Relaxed structures: SrMnO3

One point defect at a time was put into SrMnO3: O vacancy (site 1 of 2); Mn vacancy. The perfect cell has 40 atoms. Its lattice was held, and the atoms relaxed.

A neutral O vacancy (site 1 of 2) in SrMnO3 (I4/mcm), 40-atom cell, spin-polarized, relaxed in PBEsol (VASP):
39
Lattice="-5.3359 -5.3359 0 -5.3359 5.3359 0 0 -5.3359 -7.5493" pbc="T T T"
O -6.671 -6.671 -7.547
Mn -0.016 -5.321 -7.521
O -6.673 -4.002 -7.474
O -4.004 -4.001 -7.546
Mn -2.655 -2.682 -7.524
O -4.002 -1.334 -7.427
Sr -5.288 -7.955 -5.736
O -5.317 -5.357 -5.67
Sr -2.718 -5.386 -5.735
Sr -7.989 -5.315 -5.656
Sr -5.358 -2.684 -5.656
O -8.026 -2.648 -5.672
O -2.55 -2.787 -5.625
O -5.446 0.109 -5.642
O -4.004 -6.671 -3.775
Mn -5.315 -5.359 -3.775
O -3.91 -4.062 -3.775
O -6.67 -4.001 -3.775
Mn -8.028 -2.645 -3.775
Mn -2.714 -2.624 -3.775
O -3.976 -1.364 -3.775
O -1.277 -1.425 -3.775
O -6.73 -1.261 -3.775
Mn -5.329 -0.009 -3.775
O -4.075 1.391 -3.775
O -5.317 -5.357 -1.879
O -2.55 -2.787 -1.924
Sr -5.358 -2.684 -1.893
O -8.026 -2.648 -1.877
Sr -2.653 0.021 -1.893
O -5.446 0.109 -1.908
Sr -8.054 -0.05 -1.814
Sr -5.288 2.716 -1.814
O -6.673 -4.002 -0.075
O -4.002 -1.334 -0.122
O -4.004 -4.001 -0.003
O -1.335 -1.335 -0.002
Mn -5.352 0.015 -0.028
Mn -7.991 2.654 -0.025

A neutral Mn vacancy in SrMnO3 (I4/mcm), 40-atom cell, spin-polarized, relaxed in PBEsol (VASP):
{"group": "I4/m", "cell": {"a": 7.546, "c": 15.099}, "sites": [["Mn", "2b", 0, 0, 0.5], ["Mn", "4c", 0, 0.5, 0], ["Mn", "4d", 0, 0.5, 0.25], ["Mn", "4e", 0, 0, 0.2498], ["O", "4e", 0, 0, 0.1355], ["O", "4e", 0, 0, 0.3778], ["O", "8g", 0, 0.5, 0.1259], ["O", "8h", 0.0044, 0.2692, 0], ["O", "8h", 0.0069, 0.2492, 0.5], ["O", "16i", 0.0139, 0.7495, 0.2532], ["Sr", "16i", 0.245, 0.7543, 0.1224]]}
